Orthorhombic PtNi3B4 from first principles

This crystal was built from FeNi3B4 (Amm2; itself made from NiB by substitution) by replacing Fe by Pt.

How was it computed?
We optimised the atoms and lattice with plane-wave PBEsol, keeping the symmetry. For comparison we relaxed it with the machine-learned potential SevenNet-l3i5.

Computing times, on virtual CPUs of a shared Intel Xeon (Granite Rapids) server
Method | k-points | One run
PBEsol | 6×14×14 | 1.7 min on 2 CPUs
r2SCAN | 6×14×14 | 4.9 min on 1 CPU
SevenNet-l3i5 | n/a | under 1 s on 1 CPU
One run is the wall time to compute the 8-atom cell from scratch, at fixed geometry with those k-points, plus any analysis of its bands, orbitals and charges, which differs between methods.

The density of states is a broadened average over interpolated bands, and can be 20% or more from the value at the Fermi level itself. The properties listed below are for a state with no moment on Ni.

Where are the atoms?
Orthorhombic, Amm2 (No. 38), with a = 6.021 Å, b = 3.060 Å, c = 7.458 Å
B 4c (0.239, 0, 0.565), 2b (1/2, 0, 0.434), 2a (0, 0, 0.431)
Pt 2b (1/2, 0, 0.153)
Ni 4c (0.235, 0, 0.853), 2a (0, 0, 0.145)

What does the calculation predict?
Method | Formation energy (eV/atom) | Volume per atom (Å³) | Density of states at E_F (states/eV per atom)
PBEsol | −0.188 | 8.59 | 0.30
SevenNet-l3i5 | −0.137 | 8.86 | n/a

It has no band gap in PBEsol.

What is known of its stability?
At 0 K, SevenNet-l3i5 finds it unstable, with imaginary vibration at the zone centre (down to 68i cm⁻¹).